SrZnCd2 (P4/mmm)

SrZnCd2 was derived from SrPb3 (Pm-3m) by replacing 33.3% of the Pb by Zn in an ordered pattern, then replacing Pb by Cd.

The geometry is from PBE (Quantum ESPRESSO, 45 Ry cutoff) under symmetry constraints. Single-point runs followed with r2SCAN+rVV10 (VASP). Values from the machine-learned potential PET-OMat-S follow a separate relaxation.

Computing times, on virtual CPUs of a shared server
Method | k-points | One run
PBE (Quantum ESPRESSO) | 7×7×7 | 2.5 min on 1 CPU
r2SCAN+rVV10 (VASP) | 7×7×7 | not given
PET-OMat-S | n/a | under 1 s on 1 CPU
One run is the wall time to compute the 4-atom cell from scratch, at fixed geometry with those k-points, plus any analysis of its bands, orbitals and charges, which differs between methods.

A machine-learned potential finds that this structure, once disturbed, distorts and gains at least 35 meV per atom. The density of states is a broadened average over interpolated bands, and can be 20% or more from the value at the Fermi level itself. In a related crystal, the density of states at E_F and mean Fermi velocity still moved on a denser k-mesh. The Fermi velocity is from interpolated bands, which at times puts it 10 to 20% too low.

Formation energy (eV/atom): PBE gives −0.128, PET-OMat-S gives −0.139
Volume per atom (Å³): PBE gives 27.12, PET-OMat-S gives 26.89
Bulk modulus (GPa): PET-OMat-S gives 34
Density of states at E_F (states/eV per atom): PBE gives 0.64, r2SCAN+rVV10 gives 0.60
Highest phonon at Γ (cm⁻¹): PET-OMat-S gives 130
Mean Fermi velocity (10⁵ m/s): PBE gives 6.2, r2SCAN+rVV10 gives 6.7

It has no band gap in PBE, and the states at the Fermi level are mainly Cd p, Sr d and Zn p.

At 0 K, PBE in the program VASP finds it unstable, with imaginary vibration at the zone centre (down to 39i cm⁻¹).

The crystal is tetragonal (P4/mmm). Its primitive cell in JSON:
{"lattice_angstrom": [[4.913, 0.0, 0.0], [0.0, 4.6989, 0.0], [0.0, 0.0, 4.6989]], "species": ["Sr", "Zn", "Cd", "Cd"], "fractional": [[0.0, 0.0, 0.0], [0.0, 0.5, 0.5], [0.5, 0.0, 0.5], [0.5, 0.5, 0.0]]}